TiReSe2Te2 (C2/m)

TiReSe2Te2 was built from WMoSe2Te2 (C2/m; itself made from MoSeTe by substitution) by replacing W by Ti, then replacing Mo by Re.

r2SCAN+D3(BJ): meta-GGA DFT (VASP), gave the structure
rev-vdW-DF2: plane-wave DFT (VASP), relaxed for itself
vdW-DF2: plane-wave DFT (VASP), relaxed for itself

Computing times, on virtual CPUs of a shared Intel Xeon server
Method | k-points | One run
r2SCAN+D3(BJ) (VASP) | 8×5×8 | 2.8 min on 12 CPUs
rev-vdW-DF2 (VASP) | 8×5×8 | 4.4 min on 8 CPUs
vdW-DF2 (VASP) | 8×5×8 | 5.3 min on 16 CPUs
One run is the wall time to compute the 12-atom cell from scratch, at fixed geometry with those k-points, plus any analysis of its bands, orbitals and charges, which differs between methods.

vdW-DF2 is the second nonlocal van der Waals functional, made for molecules. The density of states is a broadened average over interpolated bands, and can be 20% or more from the value at the Fermi level itself.

Method | Formation energy (eV/atom) | Volume per atom (Å³) | Density of states within 0.4 eV of E_F (states/eV per atom)
r2SCAN+D3(BJ) | −0.559 | 23.27 | 0.37
rev-vdW-DF2 | −0.476 | 23.20 | 0.48
vdW-DF2 | −0.394 | 26.96 | 0.47

It has no band gap in r2SCAN+D3(BJ), and the states at the Fermi level are mainly Re d and Ti d.

The crystal is monoclinic (C2/m). Its primitive cell in fractional coordinates:
a, b, c = 3.447, 6.061, 13.848 Å; α, β, γ = 103.3°, 97.15°, 90°
Se 0.6932 0.0374 0.3863
Se 0.3068 0.9626 0.6137
Se 0.1913 0.5232 0.3826
Se 0.8087 0.4768 0.6174
Re 0.6332 0.2983 0.2664
Re 0.3668 0.7017 0.7336
Te 0.4357 0.0993 0.8715
Te 0.5643 0.9007 0.1285
Te 0.9329 0.6007 0.8658
Te 0.0671 0.3993 0.1342
Ti 0.1363 0.8157 0.2725
Ti 0.8637 0.1843 0.7275